Relaxed structures: InGa5N6

One point defect at a time was put into InGa5N6: N vacancy (site 1 of 6); N vacancy (site 2 of 6). The perfect cell has 36 atoms. Its lattice was held, and the atoms relaxed.

A neutral N vacancy (site 1 of 6) in InGa5N6 (Cm), 36-atom cell, spin-polarized, relaxed in PBEsol (VASP):
35
Lattice="-5.9782 4.8498 0.0038 5.9782 4.8498 -0.0038 2.0281 0 -7.4492" pbc="T T T"
N 5.861 3.211 -7.321
N -0.221 4.85 -7.314
N 5.861 6.488 -7.321
N 3.083 1.687 -7.09
N 3.083 8.013 -7.09
In 2.912 3.441 -5.921
In 2.912 6.259 -5.921
In -3.081 4.85 -5.808
Ga 0.12 1.63 -5.334
Ga 0.086 4.85 -5.333
Ga 0.12 8.069 -5.334
N 1.059 3.249 -4.794
N 7.015 4.85 -4.787
N 1.059 6.451 -4.794
N 4.411 3.237 -4.359
N 4.411 6.462 -4.359
N -1.569 4.85 -4.33
Ga -1.753 3.227 -3.29
Ga 4.26 4.85 -3.278
Ga -1.753 6.473 -3.29
Ga 1.449 3.245 -2.876
Ga -4.535 4.85 -2.865
Ga 1.449 6.455 -2.876
N 2.471 1.622 -2.396
N 2.471 8.078 -2.396
N 2.479 4.85 -2.341
N -0.305 3.254 -1.945
N 5.677 4.85 -1.934
N -0.305 6.446 -1.945
Ga -0.424 1.635 -0.862
Ga -0.424 8.064 -0.862
Ga -0.538 4.85 -0.842
Ga -3.18 3.216 -0.459
Ga -3.18 6.483 -0.459
Ga 2.921 4.85 -0.43

A neutral N vacancy (site 2 of 6) in InGa5N6 (Cm), 36-atom cell, spin-polarized, relaxed in PBEsol (VASP):
35
Lattice="-5.9782 4.8498 0.0038 5.9782 4.8498 -0.0038 2.0281 0 -7.4492" pbc="T T T"
N -0.129 4.847 -7.328
N 5.849 6.469 -7.332
N 3.122 1.627 -7.129
N 3.122 4.839 -7.129
N 3.049 8.083 -7.148
In 2.905 3.233 -5.79
In -3.086 4.849 -5.809
In 2.892 6.467 -5.812
Ga 0.099 1.619 -5.349
Ga 0.099 4.848 -5.349
Ga 0.086 8.083 -5.312
N 1.033 3.233 -4.786
N 7.009 4.854 -4.786
N 1.031 6.462 -4.782
N 4.416 3.233 -4.305
N -1.558 4.846 -4.342
N 4.42 6.471 -4.346
Ga -1.732 3.233 -3.277
Ga 4.239 4.864 -3.274
Ga -1.739 6.453 -3.27
Ga 1.439 3.233 -2.87
Ga -4.538 4.847 -2.857
Ga 1.44 6.469 -2.861
N 2.478 1.616 -2.401
N 2.478 4.85 -2.401
N 2.479 8.083 -2.404
N -0.309 3.233 -1.955
N 5.667 4.864 -1.958
N -0.311 6.453 -1.954
Ga -0.427 1.629 -0.862
Ga -0.427 4.838 -0.862
Ga -0.495 8.083 -0.895
Ga -3.175 3.233 -0.469
Ga 2.854 4.84 -0.471
Ga -3.125 6.476 -0.467
